Relaxed structures: SrCaCu2As2

In SrCaCu2As2, every Ca atom was replaced by Mg, Cd or Pb. Each began in the structure of SrCaCu2As2, and the atoms and the lattice relaxed within its symmetry.

SrCaCu2As2 (P-3m1), relaxed in rMS-RPBEl (VASP):
{"group": "P-3m1", "cell": {"a": 4.23, "c": 8.411}, "sites": [["As", "2d", "1/3", "2/3", 0.7396], ["Ca", "1b", 0, 0, 0.5], ["Cu", "2d", "1/3", "2/3", 0.2651], ["Sr", "1a", 0, 0, 0]]}

SrMgCu2As2 (P-3m1), relaxed in r2SCAN (VASP):
{"group": "P-3m1", "cell": {"a": 4.17, "c": 7.607}, "sites": [["As", "2d", "1/3", "2/3", 0.7273], ["Cu", "2d", "1/3", "2/3", 0.3186], ["Mg", "1b", 0, 0, 0.5], ["Sr", "1a", 0, 0, 0]]}

SrMgCu2As2 (P-3m1), relaxed in PBEsol (Quantum ESPRESSO):
{"group": "P-3m1", "cell": {"a": 4.154, "c": 7.459}, "sites": [["As", "2d", "1/3", "2/3", 0.7299], ["Cu", "2d", "1/3", "2/3", 0.3225], ["Mg", "1b", 0, 0, 0.5], ["Sr", "1a", 0, 0, 0]]}

SrMgCu2As2 (P-3m1), relaxed in rMS-RPBEl (VASP):
{"group": "P-3m1", "cell": {"a": 4.199, "c": 7.642}, "sites": [["As", "2d", "1/3", "2/3", 0.7257], ["Cu", "2d", "1/3", "2/3", 0.326], ["Mg", "1b", 0, 0, 0.5], ["Sr", "1a", 0, 0, 0]]}

SrCdCu2As2 (P-3m1), relaxed in r2SCAN (VASP):
{"group": "P-3m1", "cell": {"a": 4.198, "c": 7.778}, "sites": [["As", "2d", "1/3", "2/3", 0.739], ["Cd", "1b", 0, 0, 0.5], ["Cu", "2d", "1/3", "2/3", 0.3116], ["Sr", "1a", 0, 0, 0]]}

SrCdCu2As2 (P-3m1), relaxed in rMS-RPBEl (VASP):
{"group": "P-3m1", "cell": {"a": 4.225, "c": 7.732}, "sites": [["As", "2d", "1/3", "2/3", 0.7355], ["Cd", "1b", 0, 0, 0.5], ["Cu", "2d", "1/3", "2/3", 0.3212], ["Sr", "1a", 0, 0, 0]]}

SrPbCu2As2 (P-3m1), relaxed in PBEsol (Quantum ESPRESSO):
{"group": "P-3m1", "cell": {"a": 4.159, "c": 8.485}, "sites": [["As", "2d", "1/3", "2/3", 0.7565], ["Cu", "2d", "1/3", "2/3", 0.267], ["Pb", "1b", 0, 0, 0.5], ["Sr", "1a", 0, 0, 0]]}

SrPbCu2As2 (P-3m1), relaxed in rMS-RPBEl (VASP):
{"group": "P-3m1", "cell": {"a": 4.205, "c": 8.655}, "sites": [["As", "2d", "1/3", "2/3", 0.752], ["Cu", "2d", "1/3", "2/3", 0.2717], ["Pb", "1b", 0, 0, 0.5], ["Sr", "1a", 0, 0, 0]]}

SrPbCu2As2 (P-3m1), held on the lattice of SrCaCu2As2, relaxed in r2SCAN (VASP):
{"group": "P-3m1", "cell": {"a": 4.207, "c": 8.255}, "sites": [["As", "2d", "1/3", "2/3", 0.7553], ["Cu", "2d", "1/3", "2/3", 0.2679], ["Pb", "1b", 0, 0, 0.5], ["Sr", "1a", 0, 0, 0]]}

SrPbCu2As2 (P-3m1), held on the lattice of SrCaCu2As2, relaxed in PBEsol (Quantum ESPRESSO):
{"group": "P-3m1", "cell": {"a": 4.174, "c": 8.124}, "sites": [["As", "2d", "1/3", "2/3", 0.7568], ["Cu", "2d", "1/3", "2/3", 0.2681], ["Pb", "1b", 0, 0, 0.5], ["Sr", "1a", 0, 0, 0]]}

SrPbCu2As2 (P-3m1), held on the lattice of SrCaCu2As2, relaxed in rMS-RPBEl (VASP):
{"group": "P-3m1", "cell": {"a": 4.23, "c": 8.413}, "sites": [["As", "2d", "1/3", "2/3", 0.752], ["Cu", "2d", "1/3", "2/3", 0.2687], ["Pb", "1b", 0, 0, 0.5], ["Sr", "1a", 0, 0, 0]]}
